Relaxed structures: MgZnSe2

The amount of Sb in MgZnSe2 was varied, by putting it in place of one Se atom (site 6 of 6) in cells of 36 and 12 atoms. In each cell the atoms and the lattice relaxed.

MgZnSe2 (P3m1), relaxed in LDA (SIESTA):
{"group": "P3m1", "cell": {"a": 4.076, "c": 20.124}, "sites": [["Mg", "1b", "1/3", "2/3", 0.1689], ["Mg", "1b", "1/3", "2/3", 0.8356], ["Mg", "1c", "2/3", "1/3", 0.6617], ["Se", "1a", 0, 0, 0.3733], ["Se", "1a", 0, 0, 0.8806], ["Se", "1b", "1/3", "2/3", 0.0412], ["Se", "1b", "1/3", "2/3", 0.7082], ["Se", "1c", "2/3", "1/3", 0.2142], ["Se", "1c", "2/3", "1/3", 0.534], ["Zn", "1a", 0, 0, 0.0019], ["Zn", "1a", 0, 0, 0.4946], ["Zn", "1c", "2/3", "1/3", 0.3358]]}

Sb substituting for Se (site 6 of 6) in MgZnSe2 (P3m1), 5.56% Sb, spin-polarized, relaxed in r2SCAN (VASP):
{"group": "P31m", "cell": {"a": 7.104, "c": 20.427}, "sites": [["Mg", "3c", 0, 0.3354, 0.1715], ["Mg", "3c", 0, 0.3559, 0.8292], ["Mg", "3c", 0, 0.6685, 0.6586], ["Sb", "1a", 0, 0, 0.8832], ["Se", "1a", 0, 0, 0.3737], ["Se", "2b", "1/3", "2/3", 0.3736], ["Se", "2b", "1/3", "2/3", 0.8827], ["Se", "3c", 0, 0.3365, 0.7039], ["Se", "3c", 0, 0.3376, 0.0456], ["Se", "3c", 0, 0.6671, 0.5328], ["Se", "3c", 0, 0.6682, 0.2159], ["Zn", "1a", 0, 0, 0.008], ["Zn", "1a", 0, 0, 0.4936], ["Zn", "2b", "1/3", "2/3", 0.0056], ["Zn", "2b", "1/3", "2/3", 0.4937], ["Zn", "3c", 0, 0.6671, 0.336]]}

Sb substituting for Se (site 6 of 6) in MgZnSe2 (P3m1), 5.56% Sb, spin-polarized, relaxed in PBEsol (Quantum ESPRESSO):
{"group": "P31m", "cell": {"a": 7.062, "c": 20.403}, "sites": [["Mg", "3c", 0, 0.3354, 0.1714], ["Mg", "3c", 0, 0.356, 0.8292], ["Mg", "3c", 0, 0.6686, 0.6576], ["Sb", "1a", 0, 0, 0.8834], ["Se", "1a", 0, 0, 0.3737], ["Se", "2b", "1/3", "2/3", 0.3738], ["Se", "2b", "1/3", "2/3", 0.8843], ["Se", "3c", 0, 0.3364, 0.7038], ["Se", "3c", 0, 0.3369, 0.0453], ["Se", "3c", 0, 0.6672, 0.5317], ["Se", "3c", 0, 0.6682, 0.2169], ["Zn", "1a", 0, 0, 0.0077], ["Zn", "1a", 0, 0, 0.4931], ["Zn", "2b", "1/3", "2/3", 0.0061], ["Zn", "2b", "1/3", "2/3", 0.4935], ["Zn", "3c", 0, 0.6667, 0.3364]]}

Sb substituting for Se (site 6 of 6) in MgZnSe2 (P3m1), 5.56% Sb, spin-polarized, relaxed in LDA (SIESTA):
{"group": "P31m", "cell": {"a": 7.062, "c": 20.396}, "sites": [["Mg", "3c", 0, 0.3355, 0.1716], ["Mg", "3c", 0, 0.3543, 0.8295], ["Mg", "3c", 0, 0.6685, 0.6578], ["Sb", "1a", 0, 0, 0.8832], ["Se", "1a", 0, 0, 0.3734], ["Se", "2b", "1/3", "2/3", 0.3735], ["Se", "2b", "1/3", "2/3", 0.8838], ["Se", "3c", 0, 0.3364, 0.704], ["Se", "3c", 0, 0.3368, 0.0458], ["Se", "3c", 0, 0.6672, 0.5321], ["Se", "3c", 0, 0.6683, 0.2165], ["Zn", "1a", 0, 0, 0.0075], ["Zn", "1a", 0, 0, 0.4928], ["Zn", "2b", "1/3", "2/3", 0.0057], ["Zn", "2b", "1/3", "2/3", 0.4932], ["Zn", "3c", 0, 0.6668, 0.3363]]}

Sb substituting for Se (site 6 of 6) in MgZnSe2 (P3m1), 16.7% Sb, relaxed in r2SCAN (VASP):
12
Lattice="2.0359 -3.5263 0 -4.0718 0 0 0 0 -21.0801" pbc="T T T"
Sb 0 0 -18.755
Mg -2.036 -1.175 -17.223
Se -2.036 -1.175 -14.675
Mg 0 -2.351 -13.721
Se 0 -2.351 -11.159
Zn 0 0 -10.335
Se 0 0 -7.89
Zn 0 -2.351 -7.09
Se 0 -2.351 -4.648
Mg -2.036 -1.175 -3.713
Se -2.036 -1.175 -1.149
Zn 0 0 -0.312

Sb substituting for Se (site 6 of 6) in MgZnSe2 (P3m1), 16.7% Sb, relaxed in PBEsol (Quantum ESPRESSO):
12
Lattice="2.0215 -3.5013 0 -4.0429 0 0 0 0 -21.0608" pbc="T T T"
Sb 0 0 -18.759
Mg -2.021 -1.167 -17.213
Se -2.021 -1.167 -14.664
Mg 0 -2.334 -13.689
Se 0 -2.334 -11.126
Zn 0 0 -10.316
Se 0 0 -7.882
Zn 0 -2.334 -7.093
Se 0 -2.334 -4.666
Mg -2.021 -1.167 -3.705
Se -2.021 -1.167 -1.14
Zn 0 0 -0.316

Sb substituting for Se (site 6 of 6) in MgZnSe2 (P3m1), 16.7% Sb, relaxed in LDA (SIESTA):
12
Lattice="2.0208 -3.5002 0 -4.0416 0 0 0 0 -21.0637" pbc="T T T"
Sb 0 0 -18.755
Mg -2.021 -1.167 -17.219
Se -2.021 -1.167 -14.667
Mg 0 -2.333 -13.691
Se 0 -2.333 -11.134
Zn 0 0 -10.31
Se 0 0 -7.879
Zn 0 -2.333 -7.093
Se 0 -2.333 -4.66
Mg -2.021 -1.167 -3.711
Se -2.021 -1.167 -1.152
Zn 0 0 -0.314
